Relaxed structures: Ba2Pt2InSnGe4

In Ba2Pt2InSnGe4, a fraction x of the Sn atoms was replaced by Pb. Every composition used one cell of 20 atoms with 2 of these sites, and the atoms and the lattice relaxed.

Ba2Pt2InSnGe4 (P4mm), relaxed in r2SCAN (doubtful: the k-mesh, or the interpolation on it, may be too coarse):
{"group": "P4mm", "cell": {"a": 4.7, "c": 10.631}, "sites": [["Ba", "1a", 0, 0, 0.9993], ["Ba", "1b", 0.5, 0.5, 0.4998], ["Ge", "2c", 0, 0.5, 0.2544], ["Ge", "2c", 0, 0.5, 0.7543], ["In", "1a", 0, 0, 0.6015], ["Pt", "1a", 0, 0, 0.3452], ["Pt", "1b", 0.5, 0.5, 0.8489], ["Sn", "1b", 0.5, 0.5, 0.104]]}

Ba2Pt2InSnGe4 (P4mm), relaxed in PBEsol (doubtful: the k-mesh, or the interpolation on it, may be too coarse):
{"group": "P4mm", "cell": {"a": 4.651, "c": 10.57}, "sites": [["Ba", "1a", 0, 0, 0.0001], ["Ba", "1b", 0.5, 0.5, 0.5002], ["Ge", "2c", 0, 0.5, 0.2543], ["Ge", "2c", 0, 0.5, 0.7544], ["In", "1a", 0, 0, 0.6005], ["Pt", "1a", 0, 0, 0.346], ["Pt", "1b", 0.5, 0.5, 0.8496], ["Sn", "1b", 0.5, 0.5, 0.1024]]}

Ba2Pt2InSnGe4 (P4mm), relaxed in HSE06 (doubtful: the k-mesh, or the interpolation on it, may be too coarse):
{"group": "P4mm", "cell": {"a": 4.677, "c": 10.672}, "sites": [["Ba", "1a", 0, 0, 0.0004], ["Ba", "1b", 0.5, 0.5, 0.5002], ["Ge", "2c", 0, 0.5, 0.2542], ["Ge", "2c", 0, 0.5, 0.7552], ["In", "1a", 0, 0, 0.5998], ["Pt", "1a", 0, 0, 0.3449], ["Pt", "1b", 0.5, 0.5, 0.8495], ["Sn", "1b", 0.5, 0.5, 0.1027]]}

Ba2Pt2InSnGe4 (P4mm), relaxed in HSEsol (doubtful: the k-mesh, or the interpolation on it, may be too coarse):
{"group": "P4mm", "cell": {"a": 4.63, "c": 10.559}, "sites": [["Ba", "1a", 0, 0, 0.0007], ["Ba", "1b", 0.5, 0.5, 0.5006], ["Ge", "2c", 0, 0.5, 0.2542], ["Ge", "2c", 0, 0.5, 0.7549], ["In", "1a", 0, 0, 0.5998], ["Pt", "1a", 0, 0, 0.3451], ["Pt", "1b", 0.5, 0.5, 0.8496], ["Sn", "1b", 0.5, 0.5, 0.1023]]}

Ba4Pt4In2SnPbGe8 (I4mm), relaxed in PBEsol (doubtful: the k-mesh, or the interpolation on it, may be too coarse):
{"group": "I4mm", "cell": {"a": 6.594, "c": 21.235}, "sites": [["Ba", "2a", 0, 0, 0.2503], ["Ba", "2a", 0, 0, 0.7484], ["Ba", "4b", 0, 0.5, 0.0005], ["Ge", "8c", 0.2457, 0.2457, 0.8714], ["Ge", "8c", 0.2486, 0.2486, 0.1234], ["In", "4b", 0, 0.5, 0.1998], ["Pb", "2a", 0, 0, 0.449], ["Pt", "2a", 0, 0, 0.0753], ["Pt", "2a", 0, 0, 0.5788], ["Pt", "4b", 0, 0.5, 0.3266], ["Sn", "2a", 0, 0, 0.9492]]}

Ba4Pt4In2SnPbGe8 (I4mm), relaxed in HSE06 (doubtful: the k-mesh, or the interpolation on it, may be too coarse):
{"group": "I4mm", "cell": {"a": 6.629, "c": 21.451}, "sites": [["Ba", "2a", 0, 0, 0.2503], ["Ba", "2a", 0, 0, 0.7482], ["Ba", "4b", 0, 0.5, 0.0003], ["Ge", "8c", 0.2457, 0.2457, 0.8714], ["Ge", "8c", 0.2485, 0.2485, 0.1231], ["In", "4b", 0, 0.5, 0.2002], ["Pb", "2a", 0, 0, 0.449], ["Pt", "2a", 0, 0, 0.0753], ["Pt", "2a", 0, 0, 0.579], ["Pt", "4b", 0, 0.5, 0.3271], ["Sn", "2a", 0, 0, 0.949]]}

Ba4Pt4In2SnPbGe8 (I4mm), relaxed in HSEsol (doubtful: the k-mesh, or the interpolation on it, may be too coarse):
{"group": "I4mm", "cell": {"a": 6.562, "c": 21.215}, "sites": [["Ba", "2a", 0, 0, 0.25], ["Ba", "2a", 0, 0, 0.748], ["Ba", "4b", 0, 0.5, 0.0001], ["Ge", "8c", 0.2457, 0.2457, 0.8714], ["Ge", "8c", 0.2486, 0.2486, 0.1232], ["In", "4b", 0, 0.5, 0.2003], ["Pb", "2a", 0, 0, 0.4491], ["Pt", "2a", 0, 0, 0.0753], ["Pt", "2a", 0, 0, 0.5787], ["Pt", "4b", 0, 0.5, 0.3271], ["Sn", "2a", 0, 0, 0.9492]]}

Ba2Pt2InPbGe4 (P4mm), relaxed in r2SCAN:
{"group": "P4mm", "cell": {"a": 4.721, "c": 10.745}, "sites": [["Ba", "1a", 0, 0, 0.9972], ["Ba", "1b", 0.5, 0.5, 0.5021], ["Ge", "2c", 0, 0.5, 0.2608], ["Ge", "2c", 0, 0.5, 0.7517], ["In", "1a", 0, 0, 0.601], ["Pb", "1b", 0.5, 0.5, 0.1028], ["Pt", "1a", 0, 0, 0.3474], ["Pt", "1b", 0.5, 0.5, 0.8407]]}

Ba2Pt2InPbGe4 (P4mm), relaxed in PBEsol:
{"group": "P4mm", "cell": {"a": 4.672, "c": 10.68}, "sites": [["Ba", "1a", 0, 0, 0.9975], ["Ba", "1b", 0.5, 0.5, 0.5026], ["Ge", "2c", 0, 0.5, 0.2605], ["Ge", "2c", 0, 0.5, 0.7518], ["In", "1a", 0, 0, 0.6001], ["Pb", "1b", 0.5, 0.5, 0.101], ["Pt", "1a", 0, 0, 0.348], ["Pt", "1b", 0.5, 0.5, 0.8422]]}

Ba2Pt2InPbGe4 (P4mm), relaxed in HSE06:
{"group": "P4mm", "cell": {"a": 4.695, "c": 10.795}, "sites": [["Ba", "1a", 0, 0, 0.998], ["Ba", "1b", 0.5, 0.5, 0.5031], ["Ge", "2c", 0, 0.5, 0.2607], ["Ge", "2c", 0, 0.5, 0.7525], ["In", "1a", 0, 0, 0.5992], ["Pb", "1b", 0.5, 0.5, 0.1011], ["Pt", "1a", 0, 0, 0.3468], ["Pt", "1b", 0.5, 0.5, 0.8418]]}

Ba2Pt2InPbGe4 (P4mm), relaxed in HSEsol:
{"group": "P4mm", "cell": {"a": 4.648, "c": 10.67}, "sites": [["Ba", "1a", 0, 0, 0.9984], ["Ba", "1b", 0.5, 0.5, 0.5036], ["Ge", "2c", 0, 0.5, 0.2605], ["Ge", "2c", 0, 0.5, 0.7522], ["In", "1a", 0, 0, 0.5991], ["Pb", "1b", 0.5, 0.5, 0.1006], ["Pt", "1a", 0, 0, 0.3467], ["Pt", "1b", 0.5, 0.5, 0.8423]]}
